Relaxed structures: BaLaAu2Zn2

In BaLaAu2Zn2, one Zn atom in 8 was replaced by Al, Ga or In. All runs used one cell of 24 atoms, in which the atoms and the lattice relaxed.

BaLaAu2Zn2 (P-3m1), relaxed in r2SCAN+SOC:
{"group": "P-3m1", "cell": {"a": 4.609, "c": 8.331}, "sites": [["Au", "2d", "1/3", "2/3", 0.7158], ["Ba", "1a", 0, 0, 0], ["La", "1b", 0, 0, 0.5], ["Zn", "2d", "1/3", "2/3", 0.2786]]}

Al substituting for Zn in BaLaAu2Zn2 (P-3m1), 1 in 8, relaxed in r2SCAN:
{"group": "P3m1", "cell": {"a": 9.254, "c": 8.362}, "sites": [["Al", "1c", "2/3", "1/3", 0.2911], ["Au", "1b", "1/3", "2/3", 0.2777], ["Au", "1c", "2/3", "1/3", 0.7021], ["Au", "3d", 0.1661, 0.3323, 0.7196], ["Au", "3d", 0.3405, 0.1703, 0.2852], ["Ba", "1a", 0, 0, 0.9997], ["Ba", "3d", 0.5011, 0.0022, 0.9995], ["La", "1a", 0, 0, 0.4973], ["La", "3d", 0.0089, 0.5045, 0.5018], ["Zn", "1b", "1/3", "2/3", 0.7322], ["Zn", "3d", 0.1644, 0.3289, 0.2761], ["Zn", "3d", 0.334, 0.167, 0.7177]]}

Al substituting for Zn in BaLaAu2Zn2 (P-3m1), 1 in 8, relaxed in PBEsol:
{"group": "P3m1", "cell": {"a": 9.24, "c": 7.997}, "sites": [["Al", "1c", "2/3", "1/3", 0.3156], ["Au", "1a", 0, 0, 0.2664], ["Au", "1c", "2/3", "1/3", 0.6828], ["Au", "3d", 0.1675, 0.335, 0.7215], ["Au", "3d", 0.5037, 0.0075, 0.2929], ["Ba", "1b", "1/3", "2/3", 0.9959], ["Ba", "3d", 0.3439, 0.1719, 0.0007], ["La", "1b", "1/3", "2/3", 0.4962], ["La", "3d", 0.3134, 0.1567, 0.503], ["Zn", "1a", 0, 0, 0.7479], ["Zn", "3d", 0.1694, 0.3388, 0.274], ["Zn", "3d", 0.5013, 0.0027, 0.7063]]}

Al substituting for Zn in BaLaAu2Zn2 (P-3m1), 1 in 8, relaxed in r2SCAN+SOC:
{"group": "P3m1", "cell": {"a": 9.217, "c": 8.369}, "sites": [["Al", "1c", "2/3", "1/3", 0.2914], ["Au", "1a", 0, 0, 0.2778], ["Au", "1c", "2/3", "1/3", 0.7024], ["Au", "3d", 0.1672, 0.3345, 0.7194], ["Au", "3d", 0.5037, 0.0074, 0.2851], ["Ba", "1b", "1/3", "2/3", 0.9992], ["Ba", "3d", 0.3355, 0.1678, 0.9992], ["La", "1b", "1/3", "2/3", 0.4974], ["La", "3d", 0.3244, 0.1622, 0.5023], ["Zn", "1a", 0, 0, 0.7326], ["Zn", "3d", 0.1687, 0.3373, 0.2757], ["Zn", "3d", 0.5003, 0.0007, 0.7181]]}

Al substituting for Zn in BaLaAu2Zn2 (P-3m1), 1 in 8, relaxed in HSE06:
{"group": "P3m1", "cell": {"a": 9.4, "c": 8.208}, "sites": [["Al", "1b", "1/3", "2/3", 0.692], ["Au", "1a", 0, 0, 0.7251], ["Au", "1b", "1/3", "2/3", 0.3109], ["Au", "3d", 0.0095, 0.5047, 0.7081], ["Au", "3d", 0.3346, 0.1673, 0.2825], ["Ba", "1c", "2/3", "1/3", 0.0024], ["Ba", "3d", 0.1705, 0.341, 0.9986], ["La", "1c", "2/3", "1/3", 0.5043], ["La", "3d", 0.1599, 0.3198, 0.4984], ["Zn", "1a", 0, 0, 0.263], ["Zn", "3d", 0.0018, 0.5009, 0.2908], ["Zn", "3d", 0.3398, 0.1699, 0.7224]]}

Ga substituting for Zn in BaLaAu2Zn2 (P-3m1), 1 in 8, relaxed in r2SCAN:
{"group": "P3m1", "cell": {"a": 9.246, "c": 8.355}, "sites": [["Au", "1a", 0, 0, 0.2861], ["Au", "1c", "2/3", "1/3", 0.7165], ["Au", "3d", 0.0004, 0.5002, 0.2825], ["Au", "3d", 0.166, 0.332, 0.7175], ["Ba", "1b", "1/3", "2/3", 0.9974], ["Ba", "3d", 0.332, 0.166, 0.9999], ["Ga", "1a", 0, 0, 0.7183], ["La", "1b", "1/3", "2/3", 0.5026], ["La", "3d", 0.3341, 0.167, 0.5002], ["Zn", "1c", "2/3", "1/3", 0.2762], ["Zn", "3d", 0.0022, 0.5011, 0.7219], ["Zn", "3d", 0.167, 0.334, 0.2791]]}

Ga substituting for Zn in BaLaAu2Zn2 (P-3m1), 1 in 8, relaxed in PBEsol:
{"group": "P3m1", "cell": {"a": 9.214, "c": 8.058}, "sites": [["Au", "1a", 0, 0, 0.7201], ["Au", "1b", "1/3", "2/3", 0.2944], ["Au", "3d", 0.0019, 0.5009, 0.7135], ["Au", "3d", 0.3339, 0.1669, 0.2827], ["Ba", "1c", "2/3", "1/3", 0.9992], ["Ba", "3d", 0.1686, 0.3373, 0.9996], ["Ga", "1b", "1/3", "2/3", 0.7083], ["La", "1c", "2/3", "1/3", 0.5025], ["La", "3d", 0.1641, 0.3282, 0.4996], ["Zn", "1a", 0, 0, 0.2721], ["Zn", "3d", 0.0002, 0.5001, 0.2846], ["Zn", "3d", 0.3361, 0.1681, 0.7211]]}

Ga substituting for Zn in BaLaAu2Zn2 (P-3m1), 1 in 8, relaxed in r2SCAN+SOC:
{"group": "P3m1", "cell": {"a": 9.213, "c": 8.356}, "sites": [["Au", "1a", 0, 0, 0.2829], ["Au", "1b", "1/3", "2/3", 0.7127], ["Au", "3d", 0.0017, 0.5008, 0.2829], ["Au", "3d", 0.3337, 0.1669, 0.7174], ["Ba", "1c", "2/3", "1/3", 0.0018], ["Ba", "3d", 0.1674, 0.3348, 0.9999], ["Ga", "1b", "1/3", "2/3", 0.2825], ["La", "1c", "2/3", "1/3", 0.4976], ["La", "3d", 0.1659, 0.3318, 0.5003], ["Zn", "1a", 0, 0, 0.7249], ["Zn", "3d", 0.3353, 0.1677, 0.2776], ["Zn", "3d", 0.5003, 0.0006, 0.7211]]}

Ga substituting for Zn in BaLaAu2Zn2 (P-3m1), 1 in 8, relaxed in HSE06:
{"group": "P3m1", "cell": {"a": 9.388, "c": 8.226}, "sites": [["Au", "1a", 0, 0, 0.2952], ["Au", "1c", "2/3", "1/3", 0.7172], ["Au", "3d", 0.0004, 0.5002, 0.2852], ["Au", "3d", 0.1648, 0.3296, 0.7119], ["Ba", "1b", "1/3", "2/3", 0.9983], ["Ba", "3d", 0.3293, 0.1646, 0.9986], ["Ga", "1a", 0, 0, 0.7066], ["La", "1b", "1/3", "2/3", 0.504], ["La", "3d", 0.3368, 0.1684, 0.5007], ["Zn", "1c", "2/3", "1/3", 0.2753], ["Zn", "3d", 0.0039, 0.502, 0.7194], ["Zn", "3d", 0.1667, 0.3334, 0.2854]]}

In substituting for Zn in BaLaAu2Zn2 (P-3m1), 1 in 8, relaxed in r2SCAN:
{"group": "P3m1", "cell": {"a": 9.326, "c": 8.332}, "sites": [["Au", "1a", 0, 0, 0.2952], ["Au", "1c", "2/3", "1/3", 0.7177], ["Au", "3d", 0.0007, 0.5003, 0.2817], ["Au", "3d", 0.1724, 0.3447, 0.7141], ["Ba", "1b", "1/3", "2/3", 0.9983], ["Ba", "3d", 0.3358, 0.1679, 0.0029], ["In", "1a", 0, 0, 0.7213], ["La", "1b", "1/3", "2/3", 0.4978], ["La", "3d", 0.3417, 0.1708, 0.4976], ["Zn", "1c", "2/3", "1/3", 0.2739], ["Zn", "3d", 0.0007, 0.5004, 0.7207], ["Zn", "3d", 0.166, 0.3321, 0.2816]]}

In substituting for Zn in BaLaAu2Zn2 (P-3m1), 1 in 8, relaxed in PBEsol:
{"group": "P3m1", "cell": {"a": 9.298, "c": 8.016}, "sites": [["Au", "1b", "1/3", "2/3", 0.2791], ["Au", "1c", "2/3", "1/3", 0.6981], ["Au", "3d", 0.1663, 0.3326, 0.7176], ["Au", "3d", 0.323, 0.1615, 0.2899], ["Ba", "1a", 0, 0, 0.0003], ["Ba", "3d", 0, 0.5, 0.9976], ["In", "1c", "2/3", "1/3", 0.2884], ["La", "1a", 0, 0, 0.5026], ["La", "3d", 0.0123, 0.5062, 0.5028], ["Zn", "1b", "1/3", "2/3", 0.73], ["Zn", "3d", 0.166, 0.332, 0.2808], ["Zn", "3d", 0.3355, 0.1677, 0.7118]]}

In substituting for Zn in BaLaAu2Zn2 (P-3m1), 1 in 8, relaxed in r2SCAN+SOC:
{"group": "P3m1", "cell": {"a": 9.291, "c": 8.335}, "sites": [["Au", "1b", "1/3", "2/3", 0.2824], ["Au", "1c", "2/3", "1/3", 0.7048], ["Au", "3d", 0.1664, 0.3328, 0.7182], ["Au", "3d", 0.3222, 0.1611, 0.2859], ["Ba", "1a", 0, 0, 0.0012], ["Ba", "3d", 0.0025, 0.5012, 0.9969], ["In", "1c", "2/3", "1/3", 0.2788], ["La", "1a", 0, 0, 0.5022], ["La", "3d", 0.0083, 0.5041, 0.5028], ["Zn", "1b", "1/3", "2/3", 0.7265], ["Zn", "3d", 0.1663, 0.3327, 0.2789], ["Zn", "3d", 0.3346, 0.1673, 0.7186]]}

In substituting for Zn in BaLaAu2Zn2 (P-3m1), 1 in 8, relaxed in HSE06:
{"group": "P3m1", "cell": {"a": 9.462, "c": 8.216}, "sites": [["Au", "1a", 0, 0, 0.3016], ["Au", "1c", "2/3", "1/3", 0.7178], ["Au", "3d", 0.0004, 0.5002, 0.2847], ["Au", "3d", 0.1708, 0.3415, 0.7098], ["Ba", "1b", "1/3", "2/3", 0.9988], ["Ba", "3d", 0.3332, 0.1666, 0.0015], ["In", "1a", 0, 0, 0.7097], ["La", "1b", "1/3", "2/3", 0.4999], ["La", "3d", 0.3442, 0.1721, 0.4979], ["Zn", "1c", "2/3", "1/3", 0.2728], ["Zn", "3d", 0.0027, 0.5014, 0.7179], ["Zn", "3d", 0.1659, 0.3317, 0.2879]]}
